Relaxed structures: Sc2InB2N5

In Sc2InB2N5 at 1.5 GPa, every In atom was replaced by Al or Y. Each began in the structure of Sc2InB2N5, and the atoms and the lattice relaxed at 1.5 GPa within its symmetry.

Sc2AlB2N5 (R3m), at 1.5 GPa, relaxed in r2SCAN (VASP):
{"group": "R3m", "cell": {"a": 2.795, "c": 49.082}, "sites": [["Al", "3a", 0, 0, 0.1794], ["B", "3a", 0, 0, 0.5884], ["B", "3a", 0, 0, 0.9872], ["N", "3a", 0, 0, 0.1015], ["N", "3a", 0, 0, 0.3199], ["N", "3a", 0, 0, 0.4923], ["N", "3a", 0, 0, 0.7113], ["N", "3a", 0, 0, 0.9215], ["Sc", "3a", 0, 0, 0.4044], ["Sc", "3a", 0, 0, 0.7941]]}

Sc2AlB2N5 (R3m), at 1.5 GPa, relaxed in PBEsol (Quantum ESPRESSO):
{"group": "R3m", "cell": {"a": 2.778, "c": 48.277}, "sites": [["Al", "3a", 0, 0, 0.1807], ["B", "3a", 0, 0, 0.5877], ["B", "3a", 0, 0, 0.9866], ["N", "3a", 0, 0, 0.1015], ["N", "3a", 0, 0, 0.3194], ["N", "3a", 0, 0, 0.4926], ["N", "3a", 0, 0, 0.711], ["N", "3a", 0, 0, 0.9208], ["Sc", "3a", 0, 0, 0.4048], ["Sc", "3a", 0, 0, 0.7948]]}

Sc2YB2N5 (R3m), at 1.5 GPa, relaxed in r2SCAN (VASP):
{"group": "R3m", "cell": {"a": 2.903, "c": 44.53}, "sites": [["B", "3a", 0, 0, 0.5785], ["B", "3a", 0, 0, 0.9814], ["N", "3a", 0, 0, 0.1037], ["N", "3a", 0, 0, 0.3136], ["N", "3a", 0, 0, 0.4976], ["N", "3a", 0, 0, 0.7099], ["N", "3a", 0, 0, 0.9125], ["Sc", "3a", 0, 0, 0.4052], ["Sc", "3a", 0, 0, 0.8001], ["Y", "3a", 0, 0, 0.1975]]}

Sc2YB2N5 (R3m), at 1.5 GPa, relaxed in PBEsol (Quantum ESPRESSO):
{"group": "R3m", "cell": {"a": 2.878, "c": 43.996}, "sites": [["B", "3a", 0, 0, 0.5794], ["B", "3a", 0, 0, 0.9813], ["N", "3a", 0, 0, 0.1033], ["N", "3a", 0, 0, 0.3136], ["N", "3a", 0, 0, 0.4974], ["N", "3a", 0, 0, 0.7094], ["N", "3a", 0, 0, 0.9129], ["Sc", "3a", 0, 0, 0.4049], ["Sc", "3a", 0, 0, 0.8001], ["Y", "3a", 0, 0, 0.1978]]}
